Relaxed structures: WMoCo8Al2

In WMoCo8Al2, every Mo atom was replaced by Ti or Ta. Each began in the structure of WMoCo8Al2, and the atoms and the lattice relaxed within its symmetry.

WTaCo8Al2 (P3m1), spin-polarized, relaxed in r2SCAN (VASP) (doubtful):
{"group": "P3m1", "cell": {"a": 4.712, "c": 7.617}, "sites": [["Al", "1b", "1/3", "2/3", 0.5634], ["Al", "1c", "2/3", "1/3", 0.4414], ["Co", "1a", 0, 0, 0.4996], ["Co", "1a", 0, 0, 0.9984], ["Co", "3d", 0.1718, 0.3435, 0.2539], ["Co", "3d", 0.3425, 0.1713, 0.7463], ["Ta", "1c", "2/3", "1/3", 0.0646], ["W", "1b", "1/3", "2/3", 0.9319]]}
